Relaxed structures: In3NPAs

One point defect at a time was put into In3NPAs: N vacancy; In vacancy (next to 2 N and 2 P); O interstitial. The perfect cell has 30 atoms. Its lattice was held, and the atoms relaxed.

A neutral N vacancy in In3NPAs (Imm2), 30-atom cell, spin-polarized, relaxed in PBEsol (VASP):
29
Lattice="-4.0138 -8.02 0 8.0276 -4.01 0 -2.0069 6.015 8.3701" pbc="T T T"
P 4.006 -7.916 0.088
P 4.019 -4.119 0.088
P -0.001 -4.013 0.16
P 0.116 -8.023 0.317
P -0.117 -0.003 0.317
In -2.023 -4.022 1.632
In 2.021 -4.004 1.632
In 2.006 -0.003 1.702
In 2.178 -7.866 1.831
In 5.848 -4.169 1.831
N -1.939 -5.993 2.7
N 1.937 -2.032 2.7
N 2.063 -5.893 2.808
N -2.065 -2.133 2.808
In -3.927 -5.81 3.663
In 3.925 -2.215 3.663
In 0.032 -5.994 3.787
In -0.034 -2.031 3.787
In 4.013 -6.018 3.925
As 4.097 -0.115 5.245
As -0.085 0.11 5.245
As -0.001 -4.013 5.453
As -3.995 -3.993 5.562
As 3.993 -4.033 5.562
In 2.006 -0.003 6.774
In -1.953 -3.999 7.142
In 1.952 -4.026 7.142
In -1.944 -0.04 7.072
In -2.071 4.045 7.072

A neutral In vacancy (next to 2 N and 2 P) in In3NPAs (Imm2), 30-atom cell, relaxed in PBEsol (VASP):
29
Lattice="-4.0138 -8.02 0 8.0276 -4.01 0 -2.0069 6.015 8.3701" pbc="T T T"
P 4.014 -4.01 0.088
P -0.131 -3.981 0.154
P 0.131 -0.029 0.154
P 0.807 -8.028 0.383
P 3.207 -8.012 0.383
In 6.043 -4.173 1.632
In 1.984 -3.847 1.632
In -1.858 -8.013 1.722
In -2.155 -4.017 1.722
N -2.007 -6.015 2.677
N -2.096 -2.084 2.746
N 2.096 -1.926 2.746
N 2.001 -5.62 2.801
N 6.026 -2.4 2.801
In 0.084 -6.045 3.663
In -0.084 2.035 3.663
In 3.882 -5.944 3.77
In 4.146 -2.076 3.77
In 0 -2.005 3.781
As 0.04 -4.07 5.367
As -3.934 -3.98 5.406
As 3.934 -0.03 5.406
As -0.04 0.06 5.367
As 4.014 -4.01 5.633
In -2.007 4.01 6.945
In -1.875 -3.884 7.085
In 1.875 -0.126 7.085
In 1.91 -3.89 7.168
In -1.91 -0.12 7.168

A neutral O interstitial in In3NPAs (Imm2), 30-atom cell, relaxed in PBEsol (VASP):
31
Lattice="-4.0138 -8.02 0 8.0276 -4.01 0 -2.0069 6.015 8.3701" pbc="T T T"
P -0.03 -4.212 0.125
P -0.016 -8.151 0.204
P 4.018 -8.037 0.224
P 4.021 -4.057 0.188
P -3.927 -7.812 0.397
In 1.97 -3.922 1.622
In 1.989 -7.979 1.71
In -1.975 -3.952 1.7
In 6.004 -3.917 1.738
In -1.904 -7.888 1.848
N 2.008 -5.958 2.697
N -1.991 -1.957 2.714
N 1.997 -1.979 2.731
N -1.91 -5.895 2.818
N 6.006 -1.935 2.782
In 4.006 -5.954 3.704
In 0.086 -5.884 3.824
In 3.985 -1.976 3.78
In 0.005 -1.947 3.767
In 0.045 2.045 3.753
As -3.977 -3.961 5.318
As 4.019 -3.998 5.39
As -0.022 0.044 5.409
As 3.889 0.063 5.358
As -0.005 -3.911 5.462
In -2.048 3.508 6.68
In -2.051 -4.099 7.027
In 2.028 -3.983 7.022
In -2.024 -0.205 7.021
In 1.951 -0.045 7.063
O -1.576 4.765 8.261
